Relaxed structures: ZrAu

In ZrAu, one Au atom in 16 was replaced by Pd, Ag or In. All runs used one cell of 32 atoms, in which the atoms and the lattice relaxed.

ZrAu (P4/nmm), relaxed in r2SCAN:
{"group": "P4/nmm", "origin": 2, "cell": {"a": 3.54, "c": 6.356}, "sites": [["Au", "2c", 0.25, 0.25, 0.3732], ["Zr", "2c", 0.25, 0.25, 0.8491]]}

ZrAu (P4/nmm), relaxed in PBEsol:
{"group": "P4/nmm", "origin": 2, "cell": {"a": 3.504, "c": 6.297}, "sites": [["Au", "2c", 0.25, 0.25, 0.3738], ["Zr", "2c", 0.25, 0.25, 0.8498]]}

Pd substituting for Au in ZrAu (P4/nmm), 1 in 16, relaxed in r2SCAN:
{"group": "I4mm", "cell": {"a": 9.992, "c": 12.718}, "sites": [["Au", "2a", 0, 0, 0.0617], ["Au", "4b", 0, 0.5, 0.0612], ["Au", "8c", 0.2493, 0.2493, 0.5618], ["Au", "8d", 0, 0.2489, 0.6881], ["Au", "8d", 0, 0.2508, 0.1882], ["Pd", "2a", 0, 0, 0.5603], ["Zr", "2a", 0, 0, 0.2987], ["Zr", "2a", 0, 0, 0.7983], ["Zr", "4b", 0, 0.5, 0.3006], ["Zr", "8c", 0.2499, 0.2499, 0.7996], ["Zr", "8d", 0, 0.2464, 0.4512], ["Zr", "8d", 0, 0.2499, 0.9505]]}

Pd substituting for Au in ZrAu (P4/nmm), 1 in 16, relaxed in PBEsol:
{"group": "I4mm", "cell": {"a": 9.891, "c": 12.596}, "sites": [["Au", "2a", 0, 0, 0.0619], ["Au", "4b", 0, 0.5, 0.0614], ["Au", "8c", 0.2494, 0.2494, 0.5621], ["Au", "8d", 0, 0.2491, 0.6878], ["Au", "8d", 0, 0.2507, 0.188], ["Pd", "2a", 0, 0, 0.5608], ["Zr", "2a", 0, 0, 0.2992], ["Zr", "2a", 0, 0, 0.7983], ["Zr", "4b", 0, 0.5, 0.3009], ["Zr", "8c", 0.2499, 0.2499, 0.7999], ["Zr", "8d", 0, 0.2465, 0.4509], ["Zr", "8d", 0, 0.2498, 0.9501]]}

Ag substituting for Au in ZrAu (P4/nmm), 1 in 16, relaxed in r2SCAN:
{"group": "I4mm", "cell": {"a": 10.002, "c": 12.741}, "sites": [["Ag", "2a", 0, 0, 0.5663], ["Au", "2a", 0, 0, 0.0618], ["Au", "4b", 0, 0.5, 0.0621], ["Au", "8c", 0.2485, 0.2485, 0.5614], ["Au", "8d", 0, 0.2485, 0.6882], ["Au", "8d", 0, 0.2499, 0.188], ["Zr", "2a", 0, 0, 0.2997], ["Zr", "2a", 0, 0, 0.8023], ["Zr", "4b", 0, 0.5, 0.2991], ["Zr", "8c", 0.2497, 0.2497, 0.7991], ["Zr", "8d", 0, 0.2503, 0.9507], ["Zr", "8d", 0, 0.2511, 0.4494]]}

Ag substituting for Au in ZrAu (P4/nmm), 1 in 16, relaxed in PBEsol:
{"group": "I4mm", "cell": {"a": 9.899, "c": 12.622}, "sites": [["Ag", "2a", 0, 0, 0.5663], ["Au", "2a", 0, 0, 0.062], ["Au", "4b", 0, 0.5, 0.0623], ["Au", "8c", 0.2488, 0.2488, 0.5617], ["Au", "8d", 0, 0.2487, 0.6879], ["Au", "8d", 0, 0.2499, 0.1877], ["Zr", "2a", 0, 0, 0.3], ["Zr", "2a", 0, 0, 0.8023], ["Zr", "4b", 0, 0.5, 0.2996], ["Zr", "8c", 0.2498, 0.2498, 0.7995], ["Zr", "8d", 0, 0.2503, 0.9503], ["Zr", "8d", 0, 0.2508, 0.4492]]}

In substituting for Au in ZrAu (P4/nmm), 1 in 16, relaxed in r2SCAN:
{"group": "I4mm", "cell": {"a": 10.034, "c": 12.756}, "sites": [["Au", "2a", 0, 0, 0.0622], ["Au", "4b", 0, 0.5, 0.0632], ["Au", "8c", 0.2497, 0.2497, 0.5607], ["Au", "8d", 0, 0.2476, 0.189], ["Au", "8d", 0, 0.2482, 0.6877], ["In", "2a", 0, 0, 0.5663], ["Zr", "2a", 0, 0, 0.3035], ["Zr", "2a", 0, 0, 0.8066], ["Zr", "4b", 0, 0.5, 0.2966], ["Zr", "8c", 0.2492, 0.2492, 0.7987], ["Zr", "8d", 0, 0.2505, 0.9515], ["Zr", "8d", 0, 0.258, 0.4479]]}

In substituting for Au in ZrAu (P4/nmm), 1 in 16, relaxed in PBEsol:
{"group": "I4mm", "cell": {"a": 9.935, "c": 12.628}, "sites": [["Au", "2a", 0, 0, 0.0625], ["Au", "4b", 0, 0.5, 0.0636], ["Au", "8c", 0.2497, 0.2497, 0.5611], ["Au", "8d", 0, 0.2478, 0.1885], ["Au", "8d", 0, 0.2484, 0.6876], ["In", "2a", 0, 0, 0.5661], ["Zr", "2a", 0, 0, 0.3033], ["Zr", "2a", 0, 0, 0.807], ["Zr", "4b", 0, 0.5, 0.2972], ["Zr", "8c", 0.2493, 0.2493, 0.7991], ["Zr", "8d", 0, 0.2506, 0.951], ["Zr", "8d", 0, 0.2576, 0.4474]]}
